Monoclinic ScGa3Al4N8 from first principles

This crystal was built from InGa3Al4N8 (Pm; itself made from AlN by substitution) by replacing In by Sc.

VASP relaxed the cell in PBEsol, with PBE PAW potentials (N, Al, Sc_sv, Ga_d), a 520 eV cutoff, Gaussian smearing of 0.02 eV. A copy was also relaxed with the machine-learned potential PET-MAD-S 1.6.

Computing times, on virtual CPUs of a shared server
Method | k-points | One run
PBEsol (VASP) | 5×9×3 | 4.6 min on 2 CPUs
PET-MAD-S 1.6 | n/a | under 1 s on 1 CPU
One run is the wall time to compute the 16-atom cell from scratch, at fixed geometry with those k-points, plus any analysis of its bands, orbitals and charges, which differs between methods.

The crystal is monoclinic (Pm). Its primitive cell in extended XYZ format, in Å:
16
Lattice="-5.5242 0 -0.0125 0 -3.185 0 0.0232 0 10.2298" pbc="T T T"
N -0.873 -1.593 4.6
N -4.5 -1.593 1.953
N -0.92 -1.593 9.606
N -4.61 -1.593 7.02
N -3.691 0 4.484
N -1.955 0 1.816
N -3.646 0 9.597
N -1.789 0 7.13
Al -4.576 -1.593 5.111
Al -0.888 -1.593 7.679
Al -3.67 0 2.543
Al -1.837 0 10.168
Ga -4.591 -1.593 -0.004
Ga -1.831 0 5.173
Ga -3.674 0 7.66
Sc -0.945 -1.593 2.523

Band gap (eV): PBEsol gives 3.02
Formation energy (eV/atom): PBEsol gives −1.175, PET-MAD-S 1.6 gives −1.282
Volume per atom (Å³): PBEsol gives 11.25, PET-MAD-S 1.6 gives 11.25
Bulk modulus (GPa): PET-MAD-S 1.6 gives 190
Harmonic-mean electron mass (m_e): PBEsol gives 0.265
Harmonic-mean hole mass (m_e): PBEsol gives 0.80

In PBEsol the gap is direct; the valence edge is mainly N p; the conduction edge is mainly N s and Ga s.

At 0 K, PET-MAD-S 1.6 finds no imaginary vibration in a supercell of 32 atoms.